Relaxed structures: YbC6

Biaxial strain was applied to YbC6 in the (0001) plane. Positive strain is tensile. The atoms and the rest of the lattice relaxed, so that the only stress is the imposed one.

YbC6 (P63/mmc), -0.75% biaxial strain in the (0001) plane, relaxed in PBEsol:
{"group": "P6_3/mmc", "cell": {"a": 4.291, "c": 8.774}, "sites": [["C", "12i", 0, 0.3333, 0], ["Yb", "2c", "1/3", "2/3", 0.25]]}

YbC6 (P63/mmc), -1.5% biaxial strain in the (0001) plane, relaxed in PBEsol:
{"group": "P6_3/mmc", "cell": {"a": 4.259, "c": 8.837}, "sites": [["C", "12i", 0, 0.3333, 0], ["Yb", "2c", "1/3", "2/3", 0.25]]}

YbC6 (P63/mmc), -2.25% biaxial strain in the (0001) plane, relaxed in PBEsol (doubtful):
{"group": "P6_3/mmc", "cell": {"a": 4.227, "c": 8.901}, "sites": [["C", "12i", 0, 0.3334, 0], ["Yb", "2c", "1/3", "2/3", 0.25]]}

YbC6 (P63/mmc), -2.25% biaxial strain in the (0001) plane, other dimensions held, relaxed in PBEsol:
{"group": "P6_3/mmc", "cell": {"a": 4.227, "c": 8.722}, "sites": [["C", "12i", 0, 0.3333, 0], ["Yb", "2c", "1/3", "2/3", 0.25]]}
